Relaxed structures: GeSi7

In GeSi7, a fraction x of the Ge atoms was replaced by Sn. Every composition used one cell of 16 atoms with 2 of these sites, and the atoms and the lattice relaxed.

SnGeSi14 (Cm), relaxed in r2SCAN (VASP):
{"group": "Cm", "cell": {"a": 25.605, "b": 3.902, "c": 6.764, "beta": 95.08}, "sites": [["Ge", "2a", 0.1096, 0, 0.7071], ["Si", "2a", 0.0154, 0, 0.675], ["Si", "2a", 0.0189, 0.5, 0.1679], ["Si", "2a", 0.1115, 0.5, 0.2003], ["Si", "2a", 0.1396, 0.5, 0.5432], ["Si", "2a", 0.1432, 0, 0.0514], ["Si", "2a", 0.2317, 0.5, 0.5773], ["Si", "2a", 0.2357, 0, 0.079], ["Si", "2a", 0.2629, 0, 0.4254], ["Si", "2a", 0.2643, 0.5, 0.9176], ["Si", "2a", 0.3546, 0, 0.4712], ["Si", "2a", 0.3566, 0.5, 0.934], ["Si", "2a", 0.3899, 0, 0.7977], ["Si", "2a", 0.4836, 0, 0.8275], ["Si", "2a", 0.4914, 0.5, 0.3293], ["Sn", "2a", 0.391, 0.5, 0.296]]}

SnGeSi14 (Cm), relaxed in PBEsol (GPAW):
{"group": "Cm", "cell": {"a": 25.597, "b": 3.903, "c": 6.761, "beta": 95.07}, "sites": [["Ge", "2a", 0.3904, 0.5, 0.2924], ["Si", "2a", 0.0086, 0, 0.6709], ["Si", "2a", 0.0165, 0.5, 0.1724], ["Si", "2a", 0.11, 0.5, 0.2018], ["Si", "2a", 0.1435, 0, 0.0661], ["Si", "2a", 0.1453, 0.5, 0.5288], ["Si", "2a", 0.2358, 0, 0.0827], ["Si", "2a", 0.237, 0.5, 0.5745], ["Si", "2a", 0.2641, 0.5, 0.9208], ["Si", "2a", 0.2684, 0, 0.423], ["Si", "2a", 0.3566, 0.5, 0.9479], ["Si", "2a", 0.3605, 0, 0.4572], ["Si", "2a", 0.3885, 0, 0.8], ["Si", "2a", 0.4811, 0, 0.8326], ["Si", "2a", 0.4848, 0.5, 0.3247], ["Sn", "2a", 0.1089, 0, 0.7042]]}

SnSi7 (C2/m), relaxed in r2SCAN (VASP):
{"group": "C2/m", "cell": {"a": 25.865, "b": 3.94, "c": 6.838, "beta": 95.1}, "sites": [["Si", "4i", 0.0097, 0, 0.6733], ["Si", "4i", 0.019, 0.5, 0.1691], ["Si", "4i", 0.1117, 0.5, 0.1997], ["Si", "4i", 0.1435, 0.5, 0.5286], ["Si", "4i", 0.1451, 0, 0.0662], ["Si", "4i", 0.2343, 0.5, 0.5743], ["Si", "4i", 0.2366, 0, 0.0826], ["Sn", "4i", 0.1093, 0, 0.7075]]}

SnSi7 (C2/m), relaxed in PBEsol (GPAW):
{"group": "C2/m", "cell": {"a": 25.834, "b": 3.937, "c": 6.829, "beta": 95.08}, "sites": [["Si", "4i", 0.0097, 0, 0.6736], ["Si", "4i", 0.0189, 0.5, 0.1687], ["Si", "4i", 0.1116, 0.5, 0.199], ["Si", "4i", 0.1433, 0.5, 0.5285], ["Si", "4i", 0.1452, 0, 0.0665], ["Si", "4i", 0.2342, 0.5, 0.574], ["Si", "4i", 0.2369, 0, 0.0829], ["Sn", "4i", 0.1093, 0, 0.708]]}
